Computed properties of GeSc2S2Te2 (Pmm2)

GeSc2S2Te2 was modelled from GeSb2S2Te2 (Pmm2; itself made from GeSb2Te4 by substitution) by replacing Sb by Sc.

Method
Structure relaxed by r2SCAN in our DFT code. Also run on that structure: the hybrid HSE06 (our DFT code). Relaxed separately: PBEsol (our DFT code) and the machine-learned potential PET-OMat-S.

Computing times, on virtual CPUs of a shared AMD EPYC server
Method | k-points | One run
r2SCAN (our DFT code) | 5×5×3 | 77 s on 1 CPU
r2SCAN (GPAW) | 5×5×3 | not given
PBEsol (our DFT code) | 5×5×3 | 42 s on 1 CPU
TM (VASP) | 5×5×3 | not given
HSE06 (our DFT code) | 3×3×2 | 55 s on 2 CPUs
PET-OMat-S | n/a | under 1 s on 1 CPU
One run is the wall time to compute the 14-atom cell from scratch, at fixed geometry with those k-points, plus any analysis of its bands, orbitals and charges, which differs between methods.

A machine-learned potential finds that this structure, once disturbed, distorts and gains at least 28 meV per atom. Spin-orbit coupling is left out of the properties listed below, though the crystal holds Te. The formation energy's elemental references include the S8 molecule. The density of states is a broadened average over interpolated bands, and can be 20% or more from the value at the Fermi level itself.

Structure
The crystal is orthorhombic (Pmm2). Its primitive cell in extended XYZ format, in Å:
14
Lattice="5.602 0 0 0 5.6911 0 0 0 11.1287" pbc="T T T"
S 0 0 8.41
S 2.801 2.846 8.632
S 0 2.846 0.111
S 2.801 2.846 2.634
Ge 0 0 10.86
Ge 2.801 2.846 4.983
Sc 0 0 5.857
Sc 0 2.846 2.628
Sc 2.801 2.846 11.025
Sc 2.801 0 8.457
Te 2.801 0 0.183
Te 0 0 2.917
Te 2.801 0 5.599
Te 0 2.846 5.605

Properties
Band gap (eV): r2SCAN gives 0.03, HSE06 gives 0.29, PBEsol gives 0.00
Formation energy (eV/atom): r2SCAN gives −1.157, PBEsol gives −1.028, PET-OMat-S gives −0.991
Volume per atom (Å³): r2SCAN gives 25.34, PBEsol gives 24.22, PET-OMat-S gives 25.70
Density of states within 0.4 eV of E_F (states/eV per atom): PBEsol gives 0.13

Stability
At 0 K, PET-OMat-S finds it unstable, with imaginary vibration at the zone centre (down to 162i cm⁻¹).